Sc3InY2N6 (Pmmm)

Sc3InY2N6 was modelled from Sc3InAl2N6 (Pmmm; itself made from ScN by substitution) by replacing Al by Y.

How was it computed?
VASP relaxed the cell in HSE06, with PBE PAW potentials (N, Sc_sv, Y_sv, In_d), a 520 eV cutoff, Gaussian smearing of 0.02 eV, 25% exact exchange screened at 0.2 1/Å, and energies, forces and stresses corrected to twice the k-points along each axis by r2SCAN's change. A copy was also relaxed with r2SCAN (VASP) and the machine-learned potential PET-MAD-S 1.6.

Computing times, on virtual CPUs of a shared AMD EPYC server
Method | k-points | One run
HSE06 (VASP) | 4×3×2 | 18 min on 16 CPUs
r2SCAN (VASP) | 8×6×3 | 4.2 min on 4 CPUs
LAK (VASP) | 8×6×3 | 11 min on 2 CPUs
DSH (VASP) | 5×3×2 | 16 min on 16 CPUs
PET-MAD-S 1.6 | n/a | under 1 s on 1 CPU
One run is the wall time to compute the 12-atom cell from scratch, at fixed geometry with those k-points, plus any analysis of its bands, orbitals and charges, which differs between methods. One run of DSH (VASP) leaves out the run for its permittivity. Semilocal runs correct the energies, forces and stresses of HSE06 (VASP) for a coarse k-mesh, and a single run's time leaves them out.

The HSE06 k-mesh is coarse, which can put its gap about 0.1 eV off.

Where are the atoms?
The crystal is orthorhombic (Pmmm). Its primitive cell in extended XYZ format, in Å:
12
Lattice="3.2983 0 0 0 4.6909 0 0 0 9.8219" pbc="T T T"
N 0 2.345 0
N 1.649 0 1.658
N 0 2.345 3.319
N 1.649 0 4.911
N 0 2.345 6.503
N 1.649 0 8.164
Y 1.649 2.345 1.677
Y 1.649 2.345 8.145
Sc 0 0 0
Sc 0 0 3.323
Sc 0 0 6.499
In 1.649 2.345 4.911

What is known of its stability?
At 0 K, PBEsol in the program VASP finds no imaginary vibration at the zone centre.

What does the calculation predict?
Band gap (eV): HSE06 gives 1.52, r2SCAN gives 0.89
Formation energy (eV/atom): HSE06 gives −1.585, r2SCAN gives −1.702, PET-MAD-S 1.6 gives −1.708
Volume per atom (Å³): HSE06 gives 12.66, r2SCAN gives 12.80, PET-MAD-S 1.6 gives 12.74
Bulk modulus (GPa): PET-MAD-S 1.6 gives 174

In HSE06 the valence edge is mainly N p; the conduction edge is mainly Sc d and Y d. N12 typically makes a semiconductor's gap 0.9 eV too narrow. N12 in the program VASP disagrees on the band gap, giving 0.39 eV. Local-orbital WC in the program SIESTA disagrees on the band gap, giving 0.42 eV.